Computed properties of Zr2PdAl2 (P4/mbm)

This crystal was built from Zr2AuAl2 (P4/mbm) by replacing Au by Pd.

We optimised the atoms and lattice with plane-wave r2SCAN in our DFT code, keeping the symmetry. We then ran the hybrid HSE06 (our DFT code) on the result. For comparison we relaxed it with PBEsol (our DFT code) and the machine-learned potential PET-OMat-S.

Computing times, on virtual CPUs of a shared AMD EPYC server
Method | k-points | One run
r2SCAN (our DFT code) | 5×5×8 | 32 s on 1 CPU
PBEsol (our DFT code) | 5×5×8 | 20 s on 1 CPU
r2SCAN+rVV10 (VASP) | 5×5×8 | not given
HSE06 (our DFT code) | 5×5×8 | 49 s on 6 CPUs
HISS (our DFT code) | 5×5×8 | 45 s on 6 CPUs
PET-OMat-S | n/a | under 1 s on 1 CPU
One run is the wall time to compute the 10-atom cell from scratch, at fixed geometry with those k-points, plus any analysis of its bands, orbitals and charges, which differs between methods.

HSE06 tends to make a metal's bands too wide and its moments too large, so a GGA is often nearer to measurement. The density of states is a broadened average over interpolated bands, and can be 20% or more from the value at the Fermi level itself.

data_Zr2PdAl2
_symmetry_space_group_name_H-M 'P4/mbm'
_symmetry_Int_Tables_number 127
_cell_length_a 6.492
_cell_length_b 6.492
_cell_length_c 4.378
_cell_angle_alpha 90
_cell_angle_beta 90
_cell_angle_gamma 90
loop_
_atom_site_label
_atom_site_fract_x
_atom_site_fract_y
_atom_site_fract_z
Al1 0.1405 0.3595 0.5
Zr1 0.3319 0.1681 0
Pd1 0 0 0.5

At 0 K, PBEsol finds it unstable against strain.

Formation energy (eV/atom): r2SCAN gives −0.676, PBEsol gives −0.631, PET-OMat-S gives −0.625
Volume per atom (Å³): r2SCAN gives 18.45, PBEsol gives 18.08, PET-OMat-S gives 18.63
Density of states at E_F (states/eV per atom): r2SCAN gives 0.39, HSE06 gives 0.27, PBEsol gives 0.46
Highest phonon at Γ (cm⁻¹): PBEsol gives 393, PET-OMat-S gives 381

It has no band gap in r2SCAN, and the states at the Fermi level are mainly Zr d. It has none in HSE06 or HISS either.